Relaxed structures: RhCu4

In RhCu4, a fraction x of the Cu atoms was replaced by Ag. Every composition used one cell of 5 atoms with 4 of these sites, and the atoms and the lattice relaxed.

RhCu4 (I4/m), relaxed in AM05 (VASP):
{"group": "I4/m", "cell": {"a": 5.681, "c": 3.67}, "sites": [["Cu", "8h", 0.0961, 0.6981, 0.5], ["Rh", "2a", 0, 0, 0]]}

RhCu4 (I4/m), relaxed in OFR2 (VASP):
{"group": "I4/m", "cell": {"a": 5.69, "c": 3.675}, "sites": [["Cu", "8h", 0.0961, 0.6979, 0.5], ["Rh", "2a", 0, 0, 0]]}

RhCu4 (I4/m), relaxed in HSE06 (our DFT code):
{"group": "I4/m", "cell": {"a": 5.763, "c": 3.718}, "sites": [["Cu", "8h", 0.0965, 0.6989, 0.5], ["Rh", "2a", 0, 0, 0]]}

RhCu4 (I4/m), relaxed in HSE12s (our DFT code):
{"group": "I4/m", "cell": {"a": 5.784, "c": 3.715}, "sites": [["Cu", "8h", 0.0971, 0.6994, 0.5], ["Rh", "2a", 0, 0, 0]]}

RhCu4 (I4/m), relaxed in optB88-vdW (SIESTA):
{"group": "I4/m", "cell": {"a": 5.767, "c": 3.741}, "sites": [["Cu", "8h", 0.0957, 0.6979, 0.5], ["Rh", "2a", 0, 0, 0]]}

RhCu3Ag (Cm), relaxed in PBEsol (our DFT code):
{"group": "Cm", "cell": {"a": 8.142, "b": 3.792, "c": 5.762, "beta": 133.37}, "sites": [["Ag", "2a", 0.1944, 0, 0.6012], ["Cu", "2a", 0.1041, 0.5, 0.8088], ["Cu", "2a", 0.2923, 0.5, 0.387], ["Cu", "2a", 0.4014, 0, 0.2048], ["Rh", "2a", 0.0078, 0, 0.9981]]}

RhCu3Ag (Cm), relaxed in optB88-vdW (SIESTA):
{"group": "Cm", "cell": {"a": 8.236, "b": 3.888, "c": 5.815, "beta": 132.87}, "sites": [["Ag", "2a", 0.195, 0, 0.6023], ["Cu", "2a", 0.1043, 0.5, 0.8097], ["Cu", "2a", 0.2907, 0.5, 0.3841], ["Cu", "2a", 0.4023, 0, 0.2074], ["Rh", "2a", 0.0078, 0, 0.9965]]}

RhCu2Ag2 (C2/m), relaxed in PBEsol (our DFT code):
{"group": "C2/m", "cell": {"a": 8.314, "b": 3.858, "c": 5.907, "beta": 132.45}, "sites": [["Ag", "4i", 0.202, 0, 0.6101], ["Cu", "4i", 0.1053, 0.5, 0.8094], ["Rh", "2a", 0, 0, 0]]}

RhCu2Ag2 (C2/m), relaxed in AM05 (VASP):
{"group": "C2/m", "cell": {"a": 8.312, "b": 3.857, "c": 5.903, "beta": 132.54}, "sites": [["Ag", "4i", 0.202, 0, 0.61], ["Cu", "4i", 0.105, 0.5, 0.8089], ["Rh", "2a", 0, 0, 0]]}

RhCu2Ag2 (C2/m), relaxed in OFR2 (VASP):
{"group": "C2/m", "cell": {"a": 8.328, "b": 3.853, "c": 5.929, "beta": 132.45}, "sites": [["Ag", "4i", 0.2015, 0, 0.6093], ["Cu", "4i", 0.1064, 0.5, 0.8119], ["Rh", "2a", 0, 0, 0]]}

RhCu2Ag2 (C2/m), relaxed in HSE06 (our DFT code):
{"group": "C2/m", "cell": {"a": 8.455, "b": 3.88, "c": 6.029, "beta": 132.32}, "sites": [["Ag", "4i", 0.2013, 0, 0.6088], ["Cu", "4i", 0.1068, 0.5, 0.8149], ["Rh", "2a", 0, 0, 0]]}

RhCu2Ag2 (C2/m), relaxed in HSE12s (our DFT code):
{"group": "C2/m", "cell": {"a": 8.484, "b": 3.877, "c": 6.054, "beta": 132.4}, "sites": [["Ag", "4i", 0.2011, 0, 0.6083], ["Cu", "4i", 0.107, 0.5, 0.816], ["Rh", "2a", 0, 0, 0]]}

RhCu2Ag2 (C2/m), relaxed in optB88-vdW (SIESTA):
{"group": "C2/m", "cell": {"a": 8.372, "b": 3.983, "c": 5.922, "beta": 131.4}, "sites": [["Ag", "4i", 0.2044, 0, 0.6143], ["Cu", "4i", 0.1034, 0.5, 0.8054], ["Rh", "2a", 0, 0, 0]]}

RhCuAg3 (Cm), relaxed in PBEsol (our DFT code):
{"group": "Cm", "cell": {"a": 8.658, "b": 3.94, "c": 6.145, "beta": 134.34}, "sites": [["Ag", "2a", 0.1033, 0.5, 0.8034], ["Ag", "2a", 0.1995, 0, 0.6018], ["Ag", "2a", 0.2969, 0.5, 0.3953], ["Cu", "2a", 0.3961, 0, 0.1887], ["Rh", "2a", 0.0041, 0, 0.0109]]}

RhCuAg3 (Cm), relaxed in optB88-vdW (SIESTA):
{"group": "Cm", "cell": {"a": 8.818, "b": 4.034, "c": 6.258, "beta": 134.24}, "sites": [["Ag", "2a", 0.1034, 0.5, 0.8032], ["Ag", "2a", 0.1998, 0, 0.6023], ["Ag", "2a", 0.2957, 0.5, 0.3941], ["Cu", "2a", 0.3963, 0, 0.1885], ["Rh", "2a", 0.0048, 0, 0.0119]]}

RhAg4 (I4/m), relaxed in r2SCAN (our DFT code):
{"group": "I4/m", "cell": {"a": 6.361, "c": 4.069}, "sites": [["Ag", "8h", 0.1016, 0.7026, 0.5], ["Rh", "2a", 0, 0, 0]]}

RhAg4 (I4/m), relaxed in AM05 (VASP):
{"group": "I4/m", "cell": {"a": 6.289, "c": 4.023}, "sites": [["Ag", "8h", 0.1014, 0.7022, 0.5], ["Rh", "2a", 0, 0, 0]]}

RhAg4 (I4/m), relaxed in HSE06 (our DFT code):
{"group": "I4/m", "cell": {"a": 6.402, "c": 4.077}, "sites": [["Ag", "8h", 0.1015, 0.7031, 0.5], ["Rh", "2a", 0, 0, 0]]}

RhAg4 (I4/m), relaxed in optB88-vdW (SIESTA):
{"group": "I4/m", "cell": {"a": 6.424, "c": 4.123}, "sites": [["Ag", "8h", 0.1017, 0.7026, 0.5], ["Rh", "2a", 0, 0, 0]]}
